Crystal record: Y2SeS (R3m)

Y2SeS was modelled from Sc2SeS (R3m) by replacing Sc by Y.

We optimised the atoms and lattice with plane-wave PBEsol in our DFT code, keeping the symmetry. For comparison we relaxed it with the hybrid HSE06 (our DFT code), the machine-learned potential MACE-MPA-0 and r2SCAN (our DFT code).

Computing times, on virtual CPUs of a shared Intel Xeon server
Method | k-points | One run
PBEsol (our DFT code) | 11×11×11 | 76 s on 1 CPU
r2SCAN (our DFT code) | 11×11×11 | 74 s on 1 CPU
HSE06 (our DFT code) | 10×10×10 | 81 s on 8 CPUs
MACE-MPA-0 | n/a | under 1 s on 1 CPU
One run is the wall time to compute the 4-atom cell from scratch, at fixed geometry with those k-points, plus any analysis of its bands, orbitals and charges, which differs between methods.

The formation energy's elemental references include the S8 molecule. The Fermi velocity is from interpolated bands, which at times puts it 10 to 20% too low. HSE06 tends to make a metal's bands too wide and its moments too large, so a GGA is often nearer to measurement. The density of states is a broadened average over interpolated bands, and can be 20% or more from the value at the Fermi level itself.

Property | PBEsol | HSE06 | MACE-MPA-0 | r2SCAN
Formation energy (eV/atom) | −2.026 | −2.125 | −1.895 | −2.182
Volume per atom (Å³) | 21.86 | 22.47 | 23.08 | 22.73
Bulk modulus (GPa) | n/a | n/a | 82 | 88
Density of states at E_F (states/eV per atom) | 0.17 | 0.11 | n/a | 0.14
Shear modulus (GPa) | n/a | n/a | 49 | 54
Debye temperature from elasticity (K) | n/a | n/a | 357 | 373
Highest phonon at Γ (cm⁻¹) | 324 | 321 | 275 | 315
Mean Fermi velocity (10⁵ m/s) | 3.5 | n/a | n/a | n/a

It has no band gap in PBEsol, and the states at the Fermi level are mainly Y d. It has none in HSE06 either. With 15×15×15 k-points in place of 11×11×11, PBEsol gives a mean Fermi velocity of 3.9 × 10⁵ m/s. RPA@r2SCAN in the program VASP has no result, as it didn't converge within the allowed steps.

At 0 K, PBEsol finds no imaginary vibration at the zone centre.

{"space_group": "R3m (No. 160, hexagonal axes)", "abc_angstrom": [3.852, 3.852, 20.415], "angles": [90, 90, 120], "sites": [["S", "3a", 0, 0, 0.4057], ["Y", "3a", 0, 0, 0.9997], ["Y", "3a", 0, 0, 0.8151], ["Se", "3a", 0, 0, 0.575]]}